Relaxed structures: Ga2AlBP4

A uniaxial stress strained Ga2AlBP4 along [010]. Positive strain is tensile. Indices refer to the conventional cell of the ordered crystal (Amm2). On the tetragonal axes of the simpler crystal in which B and Al aren't told apart, [010] is of the type <100>. The atoms and the rest of the lattice relaxed, so that the only stress is the imposed one.

Ga2AlBP4 (Amm2), relaxed in r2SCAN (our DFT code):
{"group": "Amm2", "cell": {"a": 3.698, "b": 7.441, "c": 10.516}, "sites": [["Al", "2a", 0, 0, 0.5021], ["B", "2a", 0, 0, 0.0032], ["Ga", "4e", 0.5, 0.2494, 0.2495], ["P", "2b", 0.5, 0, 0.3758], ["P", "2b", 0.5, 0, 0.8927], ["P", "4d", 0, 0.2263, 0.1136]]}

Ga2AlBP4 (Amm2), relaxed in PBEsol (our DFT code):
{"group": "Amm2", "cell": {"a": 3.68, "b": 7.428, "c": 10.473}, "sites": [["Al", "2a", 0, 0, 0.5032], ["B", "2a", 0, 0, 0.0024], ["Ga", "4e", 0.5, 0.2498, 0.2495], ["P", "2b", 0.5, 0, 0.3757], ["P", "2b", 0.5, 0, 0.8935], ["P", "4d", 0, 0.2247, 0.113]]}

Ga2AlBP4 (Amm2), relaxed in LDA (GPAW):
{"group": "Amm2", "cell": {"a": 3.669, "b": 7.403, "c": 10.447}, "sites": [["Al", "2a", 0, 0, 0.5033], ["B", "2a", 0, 0, 0.0023], ["Ga", "4e", 0.5, 0.2499, 0.7495], ["P", "2b", 0.5, 0, 0.3769], ["P", "2b", 0.5, 0, 0.8943], ["P", "4d", 0, 0.2245, 0.112]]}

Ga2AlBP4 (Amm2), relaxed in r2SCAN+D4 (our DFT code):
{"group": "Amm2", "cell": {"a": 3.685, "b": 7.417, "c": 10.478}, "sites": [["Al", "2a", 0, 0, 0.5023], ["B", "2a", 0, 0, 0.003], ["Ga", "4e", 0.5, 0.2496, 0.2495], ["P", "2b", 0.5, 0, 0.3758], ["P", "2b", 0.5, 0, 0.8926], ["P", "4d", 0, 0.2263, 0.1136]]}

Ga2AlBP4 (Amm2), -1.5% uniaxial strain along [010], relaxed in r2SCAN (our DFT code):
{"group": "Amm2", "cell": {"a": 3.701, "b": 7.329, "c": 10.581}, "sites": [["Al", "2a", 0, 0, 0.5007], ["B", "2a", 0, 0, 0.0037], ["Ga", "4e", 0.5, 0.2495, 0.7489], ["P", "2b", 0.5, 0, 0.3756], ["P", "2b", 0.5, 0, 0.8938], ["P", "4d", 0, 0.2271, 0.1142]]}

Ga2AlBP4 (Amm2), -1.5% uniaxial strain along [010], relaxed in PBEsol (our DFT code):
{"group": "Amm2", "cell": {"a": 3.683, "b": 7.317, "c": 10.544}, "sites": [["Al", "2a", 0, 0, 0.5016], ["B", "2a", 0, 0, 0.0029], ["Ga", "4e", 0.5, 0.249, 0.749], ["P", "2b", 0.5, 0, 0.3754], ["P", "2b", 0.5, 0, 0.8947], ["P", "4d", 0, 0.2256, 0.1137]]}

Ga2AlBP4 (Amm2), -1.5% uniaxial strain along [010], relaxed in LDA (GPAW):
{"group": "Amm2", "cell": {"a": 3.672, "b": 7.292, "c": 10.519}, "sites": [["Al", "2a", 0, 0, 0.5017], ["B", "2a", 0, 0, 0.0028], ["Ga", "4e", 0.5, 0.2487, 0.7489], ["P", "2b", 0.5, 0, 0.3766], ["P", "2b", 0.5, 0, 0.8956], ["P", "4d", 0, 0.2254, 0.1127]]}

Ga2AlBP4 (Amm2), -1.5% uniaxial strain along [010], relaxed in r2SCAN+D4 (our DFT code):
{"group": "Amm2", "cell": {"a": 3.688, "b": 7.306, "c": 10.544}, "sites": [["Al", "2a", 0, 0, 0.5008], ["B", "2a", 0, 0, 0.0035], ["Ga", "4e", 0.5, 0.2493, 0.749], ["P", "2b", 0.5, 0, 0.3755], ["P", "2b", 0.5, 0, 0.8937], ["P", "4d", 0, 0.227, 0.1142]]}

Ga2AlBP4 (Amm2), -3% uniaxial strain along [010], relaxed in r2SCAN (our DFT code):
{"group": "Amm2", "cell": {"a": 3.704, "b": 7.218, "c": 10.645}, "sites": [["Al", "2a", 0, 0, 0.4991], ["B", "2a", 0, 0, 0.0043], ["Ga", "4e", 0.5, 0.2482, 0.7484], ["P", "2b", 0.5, 0, 0.3752], ["P", "2b", 0.5, 0, 0.895], ["P", "4d", 0, 0.228, 0.1148]]}

Ga2AlBP4 (Amm2), -3% uniaxial strain along [010], relaxed in PBEsol (our DFT code):
{"group": "Amm2", "cell": {"a": 3.687, "b": 7.206, "c": 10.613}, "sites": [["Al", "2a", 0, 0, 0.4998], ["B", "2a", 0, 0, 0.0035], ["Ga", "4e", 0.5, 0.2475, 0.7484], ["P", "2b", 0.5, 0, 0.3749], ["P", "2b", 0.5, 0, 0.8961], ["P", "4d", 0, 0.2266, 0.1144]]}

Ga2AlBP4 (Amm2), -3% uniaxial strain along [010], relaxed in LDA (GPAW):
{"group": "Amm2", "cell": {"a": 3.676, "b": 7.181, "c": 10.59}, "sites": [["Al", "2a", 0, 0, 0.4999], ["B", "2a", 0, 0, 0.0035], ["Ga", "4e", 0.5, 0.2472, 0.7483], ["P", "2b", 0.5, 0, 0.3761], ["P", "2b", 0.5, 0, 0.897], ["P", "4d", 0, 0.2264, 0.1134]]}

Ga2AlBP4 (Amm2), -3% uniaxial strain along [010], relaxed in r2SCAN+D4 (our DFT code):
{"group": "Amm2", "cell": {"a": 3.691, "b": 7.195, "c": 10.609}, "sites": [["Al", "2a", 0, 0, 0.4992], ["B", "2a", 0, 0, 0.0041], ["Ga", "4e", 0.5, 0.248, 0.7484], ["P", "2b", 0.5, 0, 0.3752], ["P", "2b", 0.5, 0, 0.895], ["P", "4d", 0, 0.228, 0.1149]]}

Ga2AlBP4 (Amm2), -4.5% uniaxial strain along [010], relaxed in r2SCAN (our DFT code):
{"group": "Amm2", "cell": {"a": 3.708, "b": 7.106, "c": 10.708}, "sites": [["Al", "2a", 0, 0, 0.4973], ["B", "2a", 0, 0, 0.005], ["Ga", "4e", 0.5, 0.2468, 0.7478], ["P", "2b", 0.5, 0, 0.3748], ["P", "2b", 0.5, 0, 0.8963], ["P", "4d", 0, 0.2291, 0.1155]]}

Ga2AlBP4 (Amm2), -4.5% uniaxial strain along [010], relaxed in PBEsol (our DFT code):
{"group": "Amm2", "cell": {"a": 3.69, "b": 7.094, "c": 10.68}, "sites": [["Al", "2a", 0, 0, 0.4978], ["B", "2a", 0, 0, 0.0043], ["Ga", "4e", 0.5, 0.2458, 0.7478], ["P", "2b", 0.5, 0, 0.3743], ["P", "2b", 0.5, 0, 0.8977], ["P", "4d", 0, 0.2278, 0.1151]]}

Ga2AlBP4 (Amm2), -4.5% uniaxial strain along [010], relaxed in LDA (GPAW):
{"group": "Amm2", "cell": {"a": 3.68, "b": 7.07, "c": 10.66}, "sites": [["Al", "2a", 0, 0, 0.4979], ["B", "2a", 0, 0, 0.0043], ["Ga", "4e", 0.5, 0.2454, 0.7477], ["P", "2b", 0.5, 0, 0.3755], ["P", "2b", 0.5, 0, 0.8987], ["P", "4d", 0, 0.2277, 0.1141]]}

Ga2AlBP4 (Amm2), -4.5% uniaxial strain along [010], relaxed in r2SCAN+D4 (our DFT code):
{"group": "Amm2", "cell": {"a": 3.694, "b": 7.083, "c": 10.673}, "sites": [["Al", "2a", 0, 0, 0.4974], ["B", "2a", 0, 0, 0.0049], ["Ga", "4e", 0.5, 0.2464, 0.7478], ["P", "2b", 0.5, 0, 0.3747], ["P", "2b", 0.5, 0, 0.8964], ["P", "4d", 0, 0.2291, 0.1155]]}

Ga2AlBP4 (Amm2), -4.5% uniaxial strain along [010], other dimensions held, relaxed in r2SCAN (our DFT code):
{"group": "Amm2", "cell": {"a": 3.698, "b": 7.106, "c": 10.516}, "sites": [["Al", "2a", 0, 0, 0.4982], ["B", "2a", 0, 0, 0.0041], ["Ga", "4e", 0.5, 0.2468, 0.7478], ["P", "2b", 0.5, 0, 0.3754], ["P", "2b", 0.5, 0, 0.896], ["P", "4d", 0, 0.2282, 0.1154]]}

Ga2AlBP4 (Amm2), -4.5% uniaxial strain along [010], other dimensions held, relaxed in PBEsol (our DFT code):
{"group": "Amm2", "cell": {"a": 3.68, "b": 7.094, "c": 10.473}, "sites": [["Al", "2a", 0, 0, 0.4989], ["B", "2a", 0, 0, 0.0033], ["Ga", "4e", 0.5, 0.2458, 0.7478], ["P", "2b", 0.5, 0, 0.375], ["P", "2b", 0.5, 0, 0.8973], ["P", "4d", 0, 0.2268, 0.115]]}

Ga2AlBP4 (Amm2), -4.5% uniaxial strain along [010], other dimensions held, relaxed in LDA (GPAW):
{"group": "Amm2", "cell": {"a": 3.669, "b": 7.07, "c": 10.447}, "sites": [["Al", "2a", 0, 0, 0.499], ["B", "2a", 0, 0, 0.0032], ["Ga", "4e", 0.5, 0.2454, 0.7477], ["P", "2b", 0.5, 0, 0.3762], ["P", "2b", 0.5, 0, 0.8984], ["P", "4d", 0, 0.2266, 0.1139]]}

Ga2AlBP4 (Amm2), -4.5% uniaxial strain along [010], other dimensions held, relaxed in r2SCAN+D4 (our DFT code):
{"group": "Amm2", "cell": {"a": 3.685, "b": 7.083, "c": 10.478}, "sites": [["Al", "2a", 0, 0, 0.4983], ["B", "2a", 0, 0, 0.0039], ["Ga", "4e", 0.5, 0.2464, 0.7478], ["P", "2b", 0.5, 0, 0.3753], ["P", "2b", 0.5, 0, 0.8961], ["P", "4d", 0, 0.2282, 0.1154]]}
